Relaxed structures: LiSrBO3

In LiSrBO3, one B atom in 4 was replaced by Si, Ga or Ge. All runs used one cell of 24 atoms, in which the atoms and the lattice relaxed.

LiSrBO3 (P21/c), relaxed in HSE06:
{"group": "P2_1/c", "cell": {"a": 6.591, "b": 6.64, "c": 7.79, "beta": 123.7}, "sites": [["B", "4e", 0.237, 0.1302, 0.9264], ["Li", "4e", 0.0897, 0.0955, 0.1909], ["O", "4e", 0.0628, 0.1041, 0.7181], ["O", "4e", 0.254, 0.5097, 0.5643], ["O", "4e", 0.3883, 0.2054, 0.493], ["Sr", "4e", 0.3373, 0.6204, 0.1308]]}

Si substituting for B in LiSrBO3 (P21/c), 1 in 4, spin-polarized, relaxed in HSE06:
24
Lattice="6.7151 -0.031 0.0243 -0.0312 6.8046 -0.0491 2.3791 -0.059 6.5207" pbc="T T T"
O 4.12 2.017 0.041
O 1.428 6.779 0.375
B 4.871 0.949 0.467
Sr 1.828 2.407 0.788
Li 6.382 6.284 1.094
O 5.476 4.556 1.527
O 5.193 0.838 1.806
Li 4.605 2.716 2.025
Sr 2.976 5.839 2.326
Si 6.562 4.148 2.648
O 3.067 3.369 2.894
O 2.024 1.264 3.325
O 7.339 5.393 3.302
B 2.63 2.41 3.778
O 5.911 3.19 3.778
Sr 6.341 0.753 4.092
Li 4.247 3.947 4.526
O 4.065 6.001 4.637
O 2.848 2.596 5.137
Li 2.627 0.541 5.186
Sr 7.326 4.188 5.688
B 4.275 5.795 5.989
O 7.681 -0.071 6.1
O 4.934 4.665 6.42

Si substituting for B in LiSrBO3 (P21/c), 1 in 4, spin-polarized, relaxed in PBEsol:
24
Lattice="6.6144 -0.0324 0.0304 -0.0322 6.8034 -0.0449 2.3492 -0.0556 6.4946" pbc="T T T"
O 4.059 2.032 0.04
O 1.465 -0.01 0.419
B 4.793 0.945 0.473
Sr 1.784 2.405 0.79
Li 6.307 6.282 1.126
O 5.361 4.57 1.537
O 5.112 0.835 1.823
Li 4.532 2.721 2.019
Sr 2.963 5.84 2.301
Si 6.48 4.154 2.643
O 2.994 3.393 2.885
O 1.988 1.251 3.294
O 7.247 5.419 3.302
B 2.569 2.412 3.762
O 5.836 3.178 3.78
Sr 6.231 0.753 4.095
Li 4.182 3.948 4.515
O 4.028 6 4.601
O 2.783 2.593 5.133
Li 2.594 0.532 5.154
Sr 7.241 4.188 5.667
B 4.234 5.792 5.963
O 7.527 6.712 6.038
O 4.865 4.64 6.402

Si substituting for B in LiSrBO3 (P21/c), 1 in 4, spin-polarized, relaxed in r2SCAN:
24
Lattice="6.6369 -0.0324 0.0514 -0.0324 6.8358 -0.0444 2.3777 -0.0552 6.5196" pbc="T T T"
O 4.087 2.043 0.062
O 1.435 6.811 0.373
B 4.824 0.963 0.491
Sr 1.786 2.408 0.812
Li 6.325 6.32 1.147
O 5.376 4.606 1.565
O 5.16 0.864 1.834
Li 4.555 2.742 2.033
Sr 2.98 5.862 2.313
Si 6.489 4.191 2.664
O 3.02 3.395 2.917
O 2.018 1.258 3.321
O 7.259 5.445 3.317
B 2.607 2.41 3.787
O 5.867 3.21 3.794
Sr 6.256 0.766 4.132
Li 4.211 3.956 4.545
O 4.032 6.007 4.635
Li 2.621 0.529 5.179
O 2.833 2.582 5.154
Sr 7.294 4.216 5.696
B 4.254 5.808 5.992
O 7.605 -0.078 6.132
O 4.894 4.665 6.426

Ga substituting for B in LiSrBO3 (P21/c), 1 in 4, relaxed in HSE06:
24
Lattice="6.836 0.0614 -0.1425 0.0628 6.6509 0.0173 2.2564 0.0385 6.6361" pbc="T T T"
O 4.207 2.029 0.212
O 1.481 0.117 0.318
B 4.908 0.887 0.5
Sr 1.816 2.6 0.651
Li 6.718 6.134 0.858
O 6.685 4.179 0.997
O 5.106 0.533 1.83
Li 4.571 2.472 2.178
Sr 2.828 5.944 2.457
O 3.031 3.453 2.807
Ga 6.669 4.174 2.751
O 1.722 1.515 3.256
O 7.601 5.407 3.588
B 2.49 2.558 3.715
O 5.701 3.09 3.747
Sr 6.303 0.772 4.124
Li 4.18 4.008 4.482
O 4.056 6.055 4.719
O 2.759 2.698 5.064
Li 2.503 0.709 5.338
Sr 7.388 4.174 5.803
O 7.701 0.142 6.142
B 4.314 5.886 6.071
O 5.063 4.825 6.507

Ga substituting for B in LiSrBO3 (P21/c), 1 in 4, relaxed in PBEsol:
24
Lattice="6.748 0.0449 -0.1383 0.0459 6.6404 0.0185 2.2306 0.0341 6.6104" pbc="T T T"
O 4.134 2.014 0.185
O 1.463 0.12 0.328
B 4.833 0.868 0.491
Sr 1.769 2.577 0.658
Li 6.608 6.103 0.896
O 6.565 4.131 1
O 5.045 0.537 1.835
Li 4.535 2.491 2.148
Sr 2.81 5.932 2.429
O 2.986 3.462 2.787
Ga 6.607 4.147 2.761
O 1.698 1.489 3.227
O 7.527 5.41 3.58
B 2.447 2.553 3.696
O 5.64 3.07 3.78
Sr 6.206 0.754 4.116
Li 4.123 4.01 4.492
O 4.003 6.051 4.688
O 2.698 2.697 5.057
Li 2.455 0.691 5.289
Sr 7.281 4.146 5.771
O 7.587 0.087 6.115
B 4.249 5.868 6.052
O 4.978 4.784 6.486

Ga substituting for B in LiSrBO3 (P21/c), 1 in 4, relaxed in r2SCAN:
24
Lattice="6.7642 0.0469 -0.1108 0.0479 6.6822 0.019 2.2635 0.0351 6.6383" pbc="T T T"
O 4.154 2.02 0.202
O 1.469 0.113 0.323
B 4.86 0.883 0.511
Sr 1.769 2.586 0.679
Li 6.627 6.151 0.916
O 6.568 4.178 1.041
O 5.084 0.564 1.853
Li 4.563 2.509 2.169
Sr 2.832 5.962 2.441
O 3.009 3.469 2.817
Ga 6.603 4.207 2.796
O 1.744 1.49 3.259
O 7.54 5.451 3.608
B 2.484 2.556 3.721
O 5.669 3.104 3.807
Sr 6.238 0.777 4.168
Li 4.142 4.025 4.522
O 4.026 6.064 4.725
O 2.735 2.702 5.079
Li 2.492 0.69 5.311
Sr 7.329 4.179 5.81
B 4.278 5.894 6.085
O 7.638 0.099 6.17
O 5.007 4.817 6.526

Ge substituting for B in LiSrBO3 (P21/c), 1 in 4, spin-polarized, relaxed in HSE06:
24
Lattice="6.7136 -0.0431 0.0357 -0.0438 6.8593 -0.0408 2.3899 -0.0551 6.5581" pbc="T T T"
O 4.119 2.044 0.082
O 1.419 6.816 0.384
B 4.883 0.979 0.488
Sr 1.837 2.384 0.752
Li 6.348 6.346 1.081
O 5.413 4.646 1.521
O 5.239 0.876 1.82
Li 4.576 2.744 2.064
Sr 3.002 5.885 2.348
Ge 6.652 4.122 2.645
O 3.024 3.404 2.911
O 2.034 1.276 3.329
O 7.431 5.464 3.433
B 2.621 2.427 3.794
O 5.871 3.146 3.88
Sr 6.348 0.731 4.128
Li 4.228 3.972 4.564
O 4.071 6.043 4.679
Li 2.62 0.534 5.183
O 2.849 2.6 5.154
Sr 7.295 4.224 5.739
B 4.264 5.829 6.034
O 7.678 -0.042 6.153
O 4.895 4.684 6.47

Ge substituting for B in LiSrBO3 (P21/c), 1 in 4, spin-polarized, relaxed in PBEsol:
24
Lattice="6.6031 -0.0494 0.0424 -0.0496 6.8589 -0.0322 2.3571 -0.0493 6.5319" pbc="T T T"
O 4.051 2.054 0.08
O 1.418 6.83 0.389
B 4.793 0.969 0.497
Sr 1.787 2.382 0.755
Li 6.258 6.334 1.124
O 5.307 4.64 1.527
O 5.14 0.863 1.841
Li 4.504 2.755 2.062
Sr 2.979 5.895 2.325
Ge 6.58 4.118 2.644
O 2.94 3.433 2.9
O 1.994 1.266 3.297
O 7.323 5.494 3.44
B 2.554 2.432 3.778
O 5.784 3.133 3.886
Sr 6.224 0.731 4.133
Li 4.154 3.982 4.552
O 4.018 6.043 4.65
Li 2.579 0.523 5.149
O 2.776 2.601 5.148
Sr 7.2 4.222 5.719
B 4.21 5.828 6.014
O 7.542 -0.067 6.139
O 4.813 4.662 6.458

Ge substituting for B in LiSrBO3 (P21/c), 1 in 4, spin-polarized, relaxed in r2SCAN:
24
Lattice="6.6347 -0.0515 0.0629 -0.0519 6.8848 -0.0315 2.3885 -0.0493 6.5566" pbc="T T T"
O 4.079 2.057 0.101
O 1.419 6.842 0.388
B 4.833 0.983 0.512
Sr 1.79 2.384 0.776
Li 6.284 6.365 1.14
O 5.324 4.671 1.555
O 5.204 0.893 1.847
Li 4.528 2.766 2.074
Sr 2.997 5.908 2.337
Ge 6.586 4.148 2.667
O 2.973 3.431 2.933
O 2.03 1.269 3.326
O 7.342 5.509 3.453
B 2.593 2.43 3.804
O 5.818 3.158 3.905
Sr 6.261 0.739 4.169
Li 4.185 3.986 4.582
O 4.03 6.047 4.683
Li 2.611 0.522 5.174
O 2.819 2.595 5.171
Sr 7.262 4.241 5.749
B 4.237 5.839 6.042
O 7.601 -0.057 6.185
O 4.85 4.683 6.482
